Relaxed structures: Ca2AsH

In Ca2AsH at 6 GPa, every As atom was replaced by N, Sb or Bi. Each began in the structure of Ca2AsH, and the atoms and the lattice relaxed at 6 GPa within its symmetry.

Ca2AsH (P-6m2), at 6 GPa, relaxed in LAK (VASP):
{"group": "P-6m2", "cell": {"a": 4.664, "c": 5.431}, "sites": [["As", "1e", "2/3", "1/3", 0], ["Ca", "1a", 0, 0, 0], ["Ca", "1f", "2/3", "1/3", 0.5], ["H", "1b", 0, 0, 0.5]]}

Ca2AsH (P-6m2), at 6 GPa, relaxed in LDA (CP2K):
{"group": "P-6m2", "cell": {"a": 4.533, "c": 5.305}, "sites": [["As", "1e", "2/3", "1/3", 0], ["Ca", "1a", 0, 0, 0], ["Ca", "1f", "2/3", "1/3", 0.5], ["H", "1b", 0, 0, 0.5]]}

Ca2NH (P-6m2), at 6 GPa, relaxed in r2SCAN (VASP):
{"group": "P-6m2", "cell": {"a": 4.017, "c": 4.705}, "sites": [["Ca", "1a", 0, 0, 0], ["Ca", "1f", "2/3", "1/3", 0.5], ["H", "1b", 0, 0, 0.5], ["N", "1e", "2/3", "1/3", 0]]}

Ca2NH (P-6m2), at 6 GPa, relaxed in PBEsol (VASP):
{"group": "P-6m2", "cell": {"a": 3.976, "c": 4.673}, "sites": [["Ca", "1a", 0, 0, 0], ["Ca", "1f", "2/3", "1/3", 0.5], ["H", "1b", 0, 0, 0.5], ["N", "1e", "2/3", "1/3", 0]]}

Ca2NH (P-6m2), at 6 GPa, relaxed in LAK (VASP):
{"group": "P-6m2", "cell": {"a": 4.041, "c": 4.725}, "sites": [["Ca", "1a", 0, 0, 0], ["Ca", "1f", "2/3", "1/3", 0.5], ["H", "1b", 0, 0, 0.5], ["N", "1e", "2/3", "1/3", 0]]}

Ca2NH (P-6m2), at 6 GPa, relaxed in LDA (CP2K):
{"group": "P-6m2", "cell": {"a": 3.944, "c": 4.64}, "sites": [["Ca", "1a", 0, 0, 0], ["Ca", "1f", "2/3", "1/3", 0.5], ["H", "1b", 0, 0, 0.5], ["N", "1e", "2/3", "1/3", 0]]}

Ca2SbH (P-6m2), at 6 GPa, relaxed in LAK (VASP):
{"group": "P-6m2", "cell": {"a": 4.92, "c": 5.729}, "sites": [["Ca", "1a", 0, 0, 0], ["Ca", "1f", "2/3", "1/3", 0.5], ["H", "1b", 0, 0, 0.5], ["Sb", "1e", "2/3", "1/3", 0]]}

Ca2SbH (P-6m2), at 6 GPa, relaxed in LDA (CP2K):
{"group": "P-6m2", "cell": {"a": 4.765, "c": 5.574}, "sites": [["Ca", "1a", 0, 0, 0], ["Ca", "1f", "2/3", "1/3", 0.5], ["H", "1b", 0, 0, 0.5], ["Sb", "1e", "2/3", "1/3", 0]]}

Ca2BiH (P-6m2), at 6 GPa, relaxed in r2SCAN (VASP):
{"group": "P-6m2", "cell": {"a": 4.929, "c": 5.758}, "sites": [["Bi", "1e", "2/3", "1/3", 0], ["Ca", "1a", 0, 0, 0], ["Ca", "1f", "2/3", "1/3", 0.5], ["H", "1b", 0, 0, 0.5]]}

Ca2BiH (P-6m2), at 6 GPa, relaxed in PBEsol (VASP):
{"group": "P-6m2", "cell": {"a": 4.876, "c": 5.706}, "sites": [["Bi", "1e", "2/3", "1/3", 0], ["Ca", "1a", 0, 0, 0], ["Ca", "1f", "2/3", "1/3", 0.5], ["H", "1b", 0, 0, 0.5]]}

Ca2BiH (P-6m2), at 6 GPa, relaxed in LAK (VASP):
{"group": "P-6m2", "cell": {"a": 4.972, "c": 5.794}, "sites": [["Bi", "1e", "2/3", "1/3", 0], ["Ca", "1a", 0, 0, 0], ["Ca", "1f", "2/3", "1/3", 0.5], ["H", "1b", 0, 0, 0.5]]}

Ca2BiH (P-6m2), at 6 GPa, relaxed in LDA (CP2K):
{"group": "P-6m2", "cell": {"a": 4.815, "c": 5.638}, "sites": [["Bi", "1e", "2/3", "1/3", 0], ["Ca", "1a", 0, 0, 0], ["Ca", "1f", "2/3", "1/3", 0.5], ["H", "1b", 0, 0, 0.5]]}
